Relaxed structures: Mg2Cd2Se3Te

In Mg2Cd2Se3Te, every Cd atom was replaced by Zn or Hg. Each began in the structure of Mg2Cd2Se3Te, and the atoms and the lattice relaxed within its symmetry.

Mg2Zn2Se3Te (Cm), held on the lattice of Mg2Cd2Se3Te, relaxed in PBE (VASP):
{"group": "Cm", "cell": {"a": 14.586, "b": 4.404, "c": 7.579, "beta": 100.37}, "sites": [["Mg", "2a", 0.2513, 0.5, 0.2282], ["Mg", "2a", 0.4913, 0, 0.4997], ["Se", "2a", 0.1826, 0, 0.053], ["Se", "2a", 0.4373, 0, 0.8272], ["Se", "2a", 0.438, 0.5, 0.3004], ["Te", "2a", 0.1933, 0.5, 0.5733], ["Zn", "2a", 0.0001, 0, 0.9995], ["Zn", "2a", 0.2561, 0, 0.7687]]}
